Relaxed structures: Ca3Mg3In2

Films of Ca3Mg3In2 with (10-10) faces were cut to different thicknesses. Each has the bulk's composition, and bare surfaces. Indices refer to the conventional cell of the ordered crystal (P-62m). The in-plane lattice was held at the bulk's, and all atoms relaxed.

Ca3Mg3In2 (P-62m), relaxed in r2SCAN (VASP):
{"group": "P-62m", "cell": {"a": 7.997, "c": 4.256}, "sites": [["Ca", "3f", 0, 0.596, 0], ["In", "2d", "1/3", "2/3", 0.5], ["Mg", "3g", 0, 0.2355, 0.5]]}

Ca3Mg3In2 (P-62m), relaxed in PBEsol (VASP):
{"group": "P-62m", "cell": {"a": 7.938, "c": 4.19}, "sites": [["Ca", "3f", 0, 0.5955, 0], ["In", "2d", "1/3", "2/3", 0.5], ["Mg", "3g", 0, 0.2353, 0.5]]}

The (10-10) surface of Ca3Mg3In2 (P-62m), 6.9 Å film, relaxed in r2SCAN (VASP):
8
Lattice="4.2709 0 0 0 7.9859 0 0 0 18.6111" pbc="T T F"
Ca 0 5.605 6.634
In 2.135 0.067 7.082
Mg 2.135 3.023 7.68
Ca 0 0.81 9.306
Mg 2.135 5.759 9.306
Mg 2.135 3.023 10.931
In 2.135 0.067 11.53
Ca 0 5.605 11.977

The (10-10) surface of Ca3Mg3In2 (P-62m), 6.9 Å film, relaxed in PBEsol (VASP):
8
Lattice="4.1874 0 0 0 7.9396 0 0 0 18.6111" pbc="T T F"
Ca 0 5.575 6.616
In 2.094 0.068 7.05
Mg 2.094 3.008 7.695
Ca 0 0.769 9.306
Mg 2.094 5.747 9.306
Mg 2.094 3.008 10.916
In 2.094 0.068 11.561
Ca 0 5.575 11.995

The (10-10) surface of Ca3Mg3In2 (P-62m), 13.9 Å film, relaxed in r2SCAN (VASP):
16
Lattice="4.2709 0 0 0 7.9859 0 0 0 25.5463" pbc="T T F"
Ca 0 5.725 6.467
In 2.135 0.158 6.877
Mg 2.135 3.089 7.741
Mg 2.135 5.833 9.229
Ca 0 0.749 9.263
Mg 2.135 2.981 10.981
In 2.135 7.905 11.589
Ca 0 5.503 12.065
Ca 0 1.51 13.481
In 2.135 3.912 13.957
Mg 2.135 6.974 14.566
Mg 2.135 1.84 16.317
Ca 0 4.742 16.283
Mg 2.135 7.082 17.805
In 2.135 4.151 18.67
Ca 0 1.732 19.079

The (10-10) surface of Ca3Mg3In2 (P-62m), 13.9 Å film, relaxed in PBEsol (VASP):
16
Lattice="4.1874 0 0 0 7.9396 0 0 0 25.5463" pbc="T T F"
Ca 0 5.668 6.515
In 2.094 0.139 6.907
Mg 2.094 3.066 7.762
Ca 0 0.739 9.276
Mg 2.094 5.803 9.26
Mg 2.094 2.983 10.978
In 2.094 7.873 11.587
Ca 0 5.488 12.082
Ca 0 1.518 13.464
In 2.094 3.903 13.959
Mg 2.094 6.953 14.568
Mg 2.094 1.833 16.286
Ca 0 4.709 16.27
Mg 2.094 7.036 17.784
In 2.094 4.108 18.639
Ca 0 1.698 19.031

The (10-10) surface of Ca3Mg3In2 (P-62m), 20.8 Å film, relaxed in r2SCAN (VASP):
24
Lattice="4.2709 0 0 0 7.9859 0 0 0 32.4816" pbc="T T F"
Ca 0 5.756 6.462
In 2.135 0.175 6.878
Mg 2.135 3.109 7.741
Mg 2.135 5.855 9.222
Ca 0 0.777 9.268
Mg 2.135 3.021 10.975
In 2.135 7.947 11.606
Ca 0 5.55 12.058
Ca 0 1.543 13.451
In 2.135 3.934 13.931
Mg 2.135 6.979 14.593
Mg 2.135 1.835 16.241
Ca 0 4.705 16.241
Mg 2.135 6.979 17.888
In 2.135 3.934 18.551
Ca 0 1.543 19.031
Ca 0 5.55 20.423
In 2.135 7.947 20.876
Mg 2.135 3.021 21.507
Ca 0 0.777 23.214
Mg 2.135 5.855 23.26
Mg 2.135 3.109 24.741
In 2.135 0.175 25.604
Ca 0 5.756 26.02

The (10-10) surface of Ca3Mg3In2 (P-62m), 20.8 Å film, relaxed in PBEsol (VASP):
24
Lattice="4.1874 0 0 0 7.9396 0 0 0 32.4816" pbc="T T F"
Ca 0 5.701 6.53
In 2.094 0.159 6.93
Mg 2.094 3.084 7.781
Ca 0 0.763 9.3
Mg 2.094 5.824 9.27
Mg 2.094 3.013 10.989
In 2.094 7.907 11.621
Ca 0 5.525 12.087
Ca 0 1.544 13.456
In 2.094 3.918 13.943
Mg 2.094 6.95 14.605
Mg 2.094 1.821 16.241
Ca 0 4.679 16.241
Mg 2.094 6.95 17.877
In 2.094 3.918 18.538
Ca 0 1.544 19.026
Ca 0 5.525 20.394
In 2.094 7.907 20.861
Mg 2.094 3.013 21.493
Ca 0 0.763 23.182
Mg 2.094 5.824 23.212
Mg 2.094 3.084 24.7
In 2.094 0.159 25.551
Ca 0 5.701 25.951
